Magnetic moments of Li2ZrMn3O8 (Cc)

The starting structure is that of Li2SnMn3O8 (Cmc21), with Sn replaced by Zr.

Method
VASP relaxed the atoms and the lattice in PBE+U, with PBE PAW potentials (Li_sv, O, Mn_pv, Zr_sv), a 520 eV cutoff, Gaussian smearing of 0.05 eV, U = 3.9 eV on Mn d and 5×5×2 k-points along the computed cell's own vectors. r2SCAN was run once at that geometry, with no U, from the same starting spins. The spins are collinear and spin–orbit coupling is left out, so no moment has an orbital part. An atom's moment is the part within a sphere round it, so the atoms' moments needn't add up to the cell's. In a test, such moments on V to Ni lay typically 0.2 to 0.4 μB from measured ordered moments. In a test, a search of spin orders like the one below ended with antiparallel spins for three in four known antiferromagnets, and with parallel ones for seven in eight ferromagnets.

Computing times, on virtual CPUs of a shared Intel Xeon server
Method | k-points | Work | Runs | Total CPU time
PBE+U (VASP) | 5×5×2 | 1 cell of 28 atoms, relaxed | 6 | 4 h
r2SCAN (VASP) | 5×5×2 | 1 cell of 28 atoms, fixed geometry | 1 | 2 h
A total includes any relaxation, mostly from another method's geometry, and further runs for band edges, spin states, other properties or references, whose cells and meshes can differ.

The relaxed crystal lies within 0.1 Å of the higher symmetry Cmc21. In a test of crystals so near a higher symmetry, about one in twenty had stopped over 1 meV per atom short of its minimum. The PBE+U formation energy is against the pure elements, each relaxed by the same method but with no U on Mn. It includes the fitted corrections of Wang et al. (2021) that the Materials Project uses: −0.687 eV for each O and −1.668 eV for each Mn. In a test on known compounds, such values lay typically 0.05 eV per atom from measured enthalpies, and over 0.18 in one case of ten. It doesn't show whether the crystal is stable against other compounds.

Results
Net spin moment of the 28-atom cell: PBE+U gives 0.00 μB, r2SCAN gives 0.00 μB
Formation energy: PBE+U gives −2.481 eV/atom
Volume: PBE+U gives 10.89 Å³ per atom

In PBE+U the state given has antiparallel spins that cancel, and a gap at the computed k-points. Its spins started with sizes of 5 μB on Mn. The crystal was first relaxed from a start with parallel spins, and two other patterns of signs were then tried at that geometry. The lower lay 6 meV per atom of Mn below the first state, so it was relaxed in its turn and is the one given. The first had parallel spins, with a net moment of 22.00 μB for this cell. So small a difference leaves the true order open. The relaxation kept the symmetry of the atoms and their starting spins. Any distortions of under 0.02 Å were then averaged out. The crystal started in the space group Cmc21 and ended in Cc. That change may belong to this one state at 0 K, and need not be seen in a sample.

Structure
The crystal is monoclinic (Cc). Its 28-atom cell in extended XYZ format, in Å:
28
Lattice="2.9244 -5.304 0.002 2.9244 5.304 0.002 0.0066 0 9.8277" pbc="T T T"
Li 2.93 3.666 8.775
Li 2.929 0.115 9.764
Li 2.926 -0.115 4.85
Li 2.927 -3.666 3.861
O 1.561 -1.062 5.847
O 2.932 5.022 3.331
O 2.925 3.535 1.141
O 2.93 0.075 3.012
O 2.933 -0.075 7.926
O 4.292 -1.061 5.844
O 4.214 2.555 3.317
O 1.639 2.554 3.317
O 2.921 -1.549 0.997
O 2.925 1.549 5.911
O 4.217 -2.555 8.23
O 1.643 -2.554 8.231
O 2.928 -3.535 6.055
O 1.558 1.062 0.934
O 2.935 -5.022 8.245
O 4.288 1.061 0.93
Mn 1.447 -0.865 2.124
Mn 4.406 -0.865 2.125
Mn 2.924 1.82 2.117
Mn 2.927 -1.82 7.031
Mn 1.451 0.865 7.038
Mn 4.41 0.865 7.039
Zr 2.929 3.358 4.847
Zr 2.932 -3.358 9.76

Spin moments in μB, in the same order of atoms:
PBE+U: 0.00 0.00 0.00 0.00 −0.02 0.00 −0.04 −0.03 0.03 0.04 0.02 −0.08 0.00 0.00 −0.02 0.08 0.04 0.02 0.00 −0.04 3.85 −3.83 3.11 −3.11 −3.85 3.83 0.00 0.00
r2SCAN: 0.00 0.00 0.00 0.00 −0.06 0.00 −0.02 −0.01 0.01 0.03 0.07 −0.05 0.00 0.00 −0.07 0.05 0.02 0.06 0.00 −0.03 3.71 −3.69 2.89 −2.89 −3.71 3.69 0.00 0.00